Relaxed structures: WMoRhPt

In WMoRhPt, every Pt atom was replaced by Cu, Ru or Ag. Each began in the structure of WMoRhPt, and the atoms and the lattice relaxed within its symmetry.

WMoRhPt (Pmmm), relaxed in GAM (VASP):
{"group": "Pmmm", "cell": {"a": 3.861, "b": 3.87, "c": 4.035}, "sites": [["Mo", "1f", 0.5, 0.5, 0], ["Pt", "1g", 0, 0.5, 0.5], ["Rh", "1d", 0.5, 0, 0.5], ["W", "1a", 0, 0, 0]]}

WMoRhPt (Pmmm), relaxed in HSE06 (our DFT code):
{"group": "Pmmm", "cell": {"a": 3.816, "b": 3.821, "c": 4.022}, "sites": [["Mo", "1f", 0.5, 0.5, 0], ["Pt", "1g", 0, 0.5, 0.5], ["Rh", "1d", 0.5, 0, 0.5], ["W", "1a", 0, 0, 0]]}

WMoRhCu (Pmmm), relaxed in PBEsol (our DFT code):
{"group": "Pmmm", "cell": {"a": 3.699, "b": 3.811, "c": 3.95}, "sites": [["Cu", "1g", 0, 0.5, 0.5], ["Mo", "1f", 0.5, 0.5, 0], ["Rh", "1d", 0.5, 0, 0.5], ["W", "1a", 0, 0, 0]]}

WMoRhCu (Pmmm), relaxed in LDA (VASP):
{"group": "Pmmm", "cell": {"a": 3.679, "b": 3.784, "c": 3.923}, "sites": [["Cu", "1g", 0, 0.5, 0.5], ["Mo", "1f", 0.5, 0.5, 0], ["Rh", "1d", 0.5, 0, 0.5], ["W", "1a", 0, 0, 0]]}

WMoRhCu (Pmmm), relaxed in GAM (VASP):
{"group": "Pmmm", "cell": {"a": 3.666, "b": 3.928, "c": 4.015}, "sites": [["Cu", "1g", 0, 0.5, 0.5], ["Mo", "1f", 0.5, 0.5, 0], ["Rh", "1d", 0.5, 0, 0.5], ["W", "1a", 0, 0, 0]]}

WMoRhCu (Pmmm), relaxed in HSE06 (our DFT code):
{"group": "Pmmm", "cell": {"a": 3.69, "b": 3.852, "c": 3.948}, "sites": [["Cu", "1g", 0, 0.5, 0.5], ["Mo", "1f", 0.5, 0.5, 0], ["Rh", "1d", 0.5, 0, 0.5], ["W", "1a", 0, 0, 0]]}

WMoRhRu (Pmmm), relaxed in LDA (VASP):
{"group": "Pmmm", "cell": {"a": 3.792, "b": 3.86, "c": 3.866}, "sites": [["Mo", "1g", 0, 0.5, 0.5], ["Rh", "1f", 0.5, 0.5, 0], ["Ru", "1d", 0.5, 0, 0.5], ["W", "1a", 0, 0, 0]]}

WMoRhRu (Pmmm), relaxed in GAM (VASP):
{"group": "Pmmm", "cell": {"a": 3.844, "b": 3.918, "c": 3.927}, "sites": [["Mo", "1g", 0, 0.5, 0.5], ["Rh", "1f", 0.5, 0.5, 0], ["Ru", "1d", 0.5, 0, 0.5], ["W", "1a", 0, 0, 0]]}

WMoRhRu (Pmmm), relaxed in HSE06 (our DFT code):
{"group": "Pmmm", "cell": {"a": 3.796, "b": 3.891, "c": 3.894}, "sites": [["Mo", "1g", 0, 0.5, 0.5], ["Rh", "1f", 0.5, 0.5, 0], ["Ru", "1d", 0.5, 0, 0.5], ["W", "1a", 0, 0, 0]]}

WMoRhAg (Pmmm), unstable to distortion according to a learned potential, relaxed in PBEsol (our DFT code):
{"group": "Pmmm", "cell": {"a": 3.755, "b": 3.892, "c": 4.102}, "sites": [["Ag", "1g", 0, 0.5, 0.5], ["Mo", "1f", 0.5, 0.5, 0], ["Rh", "1d", 0.5, 0, 0.5], ["W", "1a", 0, 0, 0]]}

WMoRhAg (Pmmm), unstable to distortion according to a learned potential, relaxed in LDA (VASP):
{"group": "Pmmm", "cell": {"a": 3.737, "b": 3.859, "c": 4.074}, "sites": [["Ag", "1g", 0, 0.5, 0.5], ["Mo", "1f", 0.5, 0.5, 0], ["Rh", "1d", 0.5, 0, 0.5], ["W", "1a", 0, 0, 0]]}

WMoRhAg (Pmmm), unstable to distortion according to a learned potential, relaxed in GAM (VASP):
{"group": "Pmmm", "cell": {"a": 3.659, "b": 4.07, "c": 4.209}, "sites": [["Ag", "1g", 0, 0.5, 0.5], ["Mo", "1f", 0.5, 0.5, 0], ["Rh", "1d", 0.5, 0, 0.5], ["W", "1a", 0, 0, 0]]}

WMoRhAg (Pmmm), unstable to distortion according to a learned potential, relaxed in HSE06 (our DFT code):
{"group": "Pmmm", "cell": {"a": 3.692, "b": 3.945, "c": 4.147}, "sites": [["Ag", "1g", 0, 0.5, 0.5], ["Mo", "1f", 0.5, 0.5, 0], ["Rh", "1d", 0.5, 0, 0.5], ["W", "1a", 0, 0, 0]]}

WMoRhCu (Pmmm), held on the lattice of WMoRhPt, relaxed in r2SCAN (our DFT code):
{"group": "Pmmm", "cell": {"a": 3.839, "b": 3.844, "c": 4.027}, "sites": [["Cu", "1g", 0, 0.5, 0.5], ["Mo", "1f", 0.5, 0.5, 0], ["Rh", "1d", 0.5, 0, 0.5], ["W", "1a", 0, 0, 0]]}

WMoRhCu (Pmmm), held on the lattice of WMoRhPt, relaxed in PBEsol (our DFT code):
{"group": "Pmmm", "cell": {"a": 3.823, "b": 3.83, "c": 4.0}, "sites": [["Cu", "1g", 0, 0.5, 0.5], ["Mo", "1f", 0.5, 0.5, 0], ["Rh", "1d", 0.5, 0, 0.5], ["W", "1a", 0, 0, 0]]}

WMoRhCu (Pmmm), held on the lattice of WMoRhPt, relaxed in LDA (VASP):
{"group": "Pmmm", "cell": {"a": 3.802, "b": 3.81, "c": 3.981}, "sites": [["Cu", "1g", 0, 0.5, 0.5], ["Mo", "1f", 0.5, 0.5, 0], ["Rh", "1d", 0.5, 0, 0.5], ["W", "1a", 0, 0, 0]]}

WMoRhCu (Pmmm), held on the lattice of WMoRhPt, relaxed in GAM (VASP):
{"group": "Pmmm", "cell": {"a": 3.861, "b": 3.87, "c": 4.035}, "sites": [["Cu", "1g", 0, 0.5, 0.5], ["Mo", "1f", 0.5, 0.5, 0], ["Rh", "1d", 0.5, 0, 0.5], ["W", "1a", 0, 0, 0]]}

WMoRhCu (Pmmm), held on the lattice of WMoRhPt, relaxed in HSE06 (our DFT code):
{"group": "Pmmm", "cell": {"a": 3.817, "b": 3.82, "c": 4.022}, "sites": [["Cu", "1g", 0, 0.5, 0.5], ["Mo", "1f", 0.5, 0.5, 0], ["Rh", "1d", 0.5, 0, 0.5], ["W", "1a", 0, 0, 0]]}
